Relaxed structures: CaWO4

Superlattices of CaWO4 and CaMoO4 were built with (001) interfaces. Each has n planes of W and then n of Mo, and n was varied. Each stands free: its atoms and lattice relaxed, so the two kinds of layer share one in-plane lattice. The two pure crystals are given unstrained, in the same structure.

Ca2MoWO8 (I-4), 1 + 1 superlattice, relaxed in r2SCAN (VASP):
{"group": "I-4", "cell": {"a": 5.247, "c": 11.377}, "sites": [["Ca", "2a", 0, 0, 0], ["Ca", "2d", 0, 0.5, 0.75], ["Mo", "2c", 0, 0.5, 0.25], ["O", "8g", 0.1528, 0.2438, 0.5859], ["O", "8g", 0.1528, 0.7399, 0.1646], ["W", "2b", 0, 0, 0.5]]}

Ca2MoWO8 (I-4), 1 + 1 superlattice, relaxed in PBEsol (GPAW):
{"group": "I-4", "cell": {"a": 5.212, "c": 11.284}, "sites": [["Ca", "2a", 0, 0, 0], ["Ca", "2d", 0, 0.5, 0.75], ["Mo", "2c", 0, 0.5, 0.25], ["O", "8g", 0.1528, 0.244, 0.5863], ["O", "8g", 0.1531, 0.7395, 0.1641], ["W", "2b", 0, 0, 0.5]]}

Ca2MoWO8 (I-4), 1 + 1 superlattice, relaxed in HSE06 (VASP):
{"group": "I-4", "cell": {"a": 5.26, "c": 11.439}, "sites": [["Ca", "2a", 0, 0, 0], ["Ca", "2d", 0, 0.5, 0.75], ["Mo", "2c", 0, 0.5, 0.25], ["O", "8g", 0.1486, 0.2435, 0.5849], ["O", "8g", 0.1486, 0.7387, 0.1657], ["W", "2b", 0, 0, 0.5]]}

Ca2MoWO8 (P2/c), 2 + 2 superlattice, relaxed in PBEsol (GPAW):
{"group": "P2/c", "cell": {"a": 5.211, "b": 11.286, "c": 5.212, "beta": 90.0}, "sites": [["Ca", "2e", 0, 0.3751, 0.25], ["Ca", "2f", 0.5, 0.1251, 0.25], ["Mo", "2e", 0, 0.1254, 0.75], ["O", "4g", 0.1528, 0.2108, 0.509], ["O", "4g", 0.2411, 0.0396, 0.9006], ["O", "4g", 0.2575, 0.4618, 0.5947], ["O", "4g", 0.3467, 0.2887, 0.9926], ["W", "2f", 0.5, 0.3754, 0.75]]}

Ca2MoWO8 (P2/c), 2 + 2 superlattice, relaxed in HSE06 (VASP):
{"group": "P2/c", "cell": {"a": 5.26, "b": 11.441, "c": 5.26, "beta": 90.02}, "sites": [["Ca", "2e", 0, 0.125, 0.25], ["Ca", "2f", 0.5, 0.3749, 0.25], ["Mo", "2e", 0, 0.3749, 0.75], ["O", "4g", 0.1482, 0.2909, 0.9897], ["O", "4g", 0.2401, 0.4589, 0.6035], ["O", "4g", 0.2579, 0.0398, 0.9008], ["O", "4g", 0.351, 0.2099, 0.5075], ["W", "2f", 0.5, 0.1248, 0.75]]}

CaMoO4 (I41/a), relaxed in r2SCAN (VASP):
{"group": "I4_1/a", "origin": 2, "cell": {"a": 5.236, "c": 11.393}, "sites": [["Ca", "4a", 0, 0.25, 0.125], ["Mo", "4b", 0, 0.25, 0.625], ["O", "16f", 0.1509, 0.4922, 0.7099]]}
